Relaxed structures: BiVO4

The amount of Co in BiVO4 was varied, by putting it in place of one Bi atom in cells of 48 and 24 atoms. In each cell the atoms and the lattice relaxed.

Co substituting for Bi in BiVO4 (I41/amd), 12.5% Co, spin-polarized, relaxed in HSE06 (doubtful: the result may have an error that comes from the set-up or the analysis):
48
Lattice="-7.1867 0.0495 6.4473 0 7.1783 -6.3917 -7.1867 -0.0495 -6.4473" pbc="T T T"
O -7.184 6.346 -10.722
V -7.184 3.52 -8.07
Bi -10.781 7.159 -8.021
Bi -3.587 7.159 -8.021
O -10.642 4.837 -7.486
O -3.726 4.837 -7.486
O -7.184 2.23 -6.987
O -7.184 4.764 -6.887
V -10.612 3.529 -6.4
V -3.756 3.529 -6.4
O -12.08 7.162 -5.92
O -9.471 7.156 -5.89
O -4.896 7.156 -5.89
O -2.287 7.162 -5.92
Co -7.184 3.515 -5.253
O -9.26 3.572 -5.336
O -5.108 3.572 -5.336
V -10.787 7.165 -4.809
V -3.581 7.165 -4.809
O -7.184 1.918 -4.283
O -7.184 5.564 -4.324
O -10.778 1.244 -3.787
O -3.589 1.244 -3.787
O -10.816 5.856 -3.728
O -3.552 5.856 -3.728
V -7.184 0.475 -3.28
V -7.184 6.889 -3.276
Bi -10.69 3.593 -3.187
Bi -3.677 3.593 -3.187
O -13.068 3.556 -2.706
O -1.3 3.556 -2.706
O -8.542 3.678 -2.39
O -5.826 3.678 -2.39
O -8.479 0.312 -2.198
O -5.889 0.312 -2.198
O -8.487 6.957 -2.191
O -5.881 6.957 -2.191
V -7.184 3.643 -1.457
O -10.918 2.268 -1.041
O -3.45 2.268 -1.041
O -7.184 2.29 -0.343
O -7.184 4.902 -0.254
Bi -7.184 0.013 -0.045
Bi -7.184 7.106 -0.023
O -9.609 3.566 1.103
O -4.759 3.566 1.103
Bi -7.184 3.409 1.641
O -7.184 1.098 2.062

Co substituting for Bi in BiVO4 (I41/amd), 12.5% Co, spin-polarized, relaxed in PBEsol (doubtful: the result may have an error that comes from the set-up or the analysis):
48
Lattice="-7.174 0.0364 6.44 0 7.1701 -6.3991 -7.174 -0.0364 -6.44" pbc="T T T"
O -7.171 6.278 -10.74
V -7.171 3.524 -8.065
Bi -10.762 7.156 -8.033
Bi -3.581 7.156 -8.033
O -10.612 4.869 -7.485
O -3.73 4.869 -7.485
O -7.171 2.231 -6.954
O -7.171 4.81 -6.936
Bi -7.171 7.154 -6.452
V -10.58 3.551 -6.389
V -3.763 3.551 -6.389
O -9.449 7.151 -5.905
O -4.894 7.151 -5.905
O -11.93 3.534 -5.331
O -2.412 3.534 -5.331
O -9.213 3.588 -5.324
O -5.129 3.588 -5.324
Co -7.171 3.504 -5.218
V -10.773 7.175 -4.818
V -3.57 7.175 -4.818
O -7.171 5.511 -4.366
O -7.171 1.901 -4.28
O -10.76 1.285 -3.766
O -3.582 1.285 -3.766
O -10.807 5.864 -3.723
O -3.535 5.864 -3.723
V -7.171 0.43 -3.287
V -7.171 6.847 -3.299
Bi -10.682 3.586 -3.181
Bi -3.66 3.586 -3.181
O -13.037 3.543 -2.728
O -1.305 3.543 -2.728
O -8.54 3.644 -2.415
O -5.802 3.644 -2.415
O -8.473 0.275 -2.19
O -5.87 0.275 -2.19
O -8.478 6.918 -2.189
O -5.864 6.918 -2.189
V -7.171 3.612 -1.467
O -10.912 2.273 -1.052
O -3.431 2.273 -1.052
O -7.171 2.267 -0.344
O -7.171 4.884 -0.268
Bi -7.171 7.105 -0.074
O -12.077 0.013 0.467
O -2.265 0.013 0.467
Bi -7.171 3.442 1.64
O -7.171 1.08 2.075

Co substituting for Bi in BiVO4 (I41/amd), 12.5% Co, spin-polarized, relaxed in r2SCAN (doubtful: the result may have an error that comes from the set-up or the analysis):
48
Lattice="-7.1798 0.0359 6.4729 0 7.1682 -6.4322 -7.1798 -0.0359 -6.4729" pbc="T T T"
O -7.177 6.283 -10.792
V -7.177 3.523 -8.106
Bi -10.771 7.155 -8.073
Bi -3.583 7.155 -8.073
O -10.628 4.867 -7.518
O -3.726 4.867 -7.518
O -7.177 2.229 -7.011
O -7.177 4.787 -6.939
V -10.599 3.55 -6.423
V -3.755 3.55 -6.423
O -9.453 7.147 -5.934
O -4.901 7.147 -5.934
O -9.242 3.587 -5.346
O -5.112 3.587 -5.346
Co -7.177 3.543 -5.236
V -10.776 7.169 -4.845
V -3.577 7.169 -4.845
O -7.177 5.487 -4.368
O -7.177 1.894 -4.326
O -10.779 1.28 -3.795
O -3.575 1.28 -3.795
O -10.815 5.857 -3.751
O -3.539 5.857 -3.751
V -7.177 0.445 -3.311
V -7.177 6.838 -3.31
Bi -10.688 3.585 -3.206
Bi -3.666 3.585 -3.206
O -13.046 3.55 -2.731
O -1.308 3.55 -2.731
O -8.543 3.639 -2.422
O -5.811 3.639 -2.422
O -8.48 0.294 -2.215
O -5.874 0.294 -2.215
O -8.485 6.915 -2.21
O -5.869 6.915 -2.21
V -7.177 3.611 -1.475
O -10.915 2.27 -1.049
O -3.438 2.27 -1.049
O -7.177 2.268 -0.34
O -7.177 4.883 -0.276
Bi -7.177 0 -0.057
Bi -7.177 7.103 -0.047
O -12.081 0.008 0.474
O -2.273 0.008 0.474
O -9.584 3.569 1.106
O -4.77 3.569 1.106
Bi -7.177 3.44 1.644
O -7.177 1.066 2.08

Co substituting for Bi in BiVO4 (I41/amd), 25% Co, spin-polarized, relaxed in HSE06 (doubtful: the result may have an error that comes from the set-up or the analysis):
24
Lattice="-0.0029 -0.1856 -6.4633 0.0227 7.2921 0.2094 7.2408 0.0227 0.0032" pbc="T T T"
V 3.566 3.352 -6.341
O 2.315 7.082 -5.721
O 4.942 7.073 -5.741
Co 0.369 3.042 -5.293
O 2.183 3.371 -5.256
O 4.827 3.41 -5.272
V 3.636 7.098 -4.637
O 7.207 1.741 -4.15
O 7.24 6.301 -4.103
O 3.617 1.104 -3.759
O 3.643 5.779 -3.575
V 7.223 0.252 -3.212
Bi 3.656 3.594 -3.083
O 1.263 3.811 -2.466
O 5.798 3.774 -2.368
O 1.294 0.045 -2.168
O 5.923 0.066 -2.139
Bi 3.609 -0.015 -1.587
V 7.201 3.68 -1.488
O 3.607 2.221 -0.987
O 3.561 4.862 -0.926
O 0.083 2.237 -0.487
O 0.02 4.767 -0.077
Bi 7.244 7.054 0.191

Co substituting for Bi in BiVO4 (I41/amd), 25% Co, spin-polarized, relaxed in PBEsol (doubtful: the result may have an error that comes from the set-up or the analysis):
24
Lattice="-0.007 -0.1831 -6.4579 0.0157 7.2796 0.2069 7.2031 0.0157 0.0079" pbc="T T T"
V 3.566 3.362 -6.335
O 2.263 7.098 -5.718
O 4.901 7.105 -5.727
Co 0.375 3.015 -5.326
O 4.84 3.398 -5.258
O 2.155 3.347 -5.246
V 3.587 7.13 -4.623
O 7.144 1.729 -4.144
O 7.172 6.251 -4.114
O 3.567 1.171 -3.731
O 3.601 5.812 -3.54
V 7.163 0.233 -3.223
Bi 3.618 3.551 -3.077
O 1.3 3.775 -2.472
O 5.766 3.727 -2.343
O 1.282 0.024 -2.161
O 5.857 0.049 -2.125
V 7.185 3.637 -1.468
Bi 3.587 7.237 -1.393
O 3.599 2.242 -1.008
O 3.556 4.901 -0.901
O 0.129 2.17 -0.477
O 0.02 4.76 -0.102
Bi 7.191 7.045 0.171

Co substituting for Bi in BiVO4 (I41/amd), 25% Co, spin-polarized, relaxed in r2SCAN (doubtful: the result may have an error that comes from the set-up or the analysis):
24
Lattice="-0.0092 -0.1735 -6.4909 0.0274 7.2606 0.1976 7.1951 0.0272 0.0101" pbc="T T T"
V 3.562 3.37 -6.363
O 4.909 7.086 -5.762
O 2.269 7.091 -5.748
Co 0.336 3.05 -5.314
O 2.166 3.37 -5.272
O 4.853 3.401 -5.299
V 3.596 7.109 -4.655
O 7.151 1.726 -4.184
O 7.181 6.23 -4.135
O 3.57 1.161 -3.755
O 3.604 5.79 -3.577
V 7.161 0.228 -3.235
Bi 3.615 3.554 -3.106
O 1.298 3.774 -2.508
O 5.772 3.757 -2.377
O 1.282 0.019 -2.178
O 5.857 0.053 -2.146
V 7.181 3.656 -1.493
Bi 3.599 7.229 -1.397
O 3.588 2.24 -1.006
O 3.552 4.894 -0.906
O 0.1 2.201 -0.494
O 0.045 4.752 -0.1
Bi 7.198 7.044 0.182
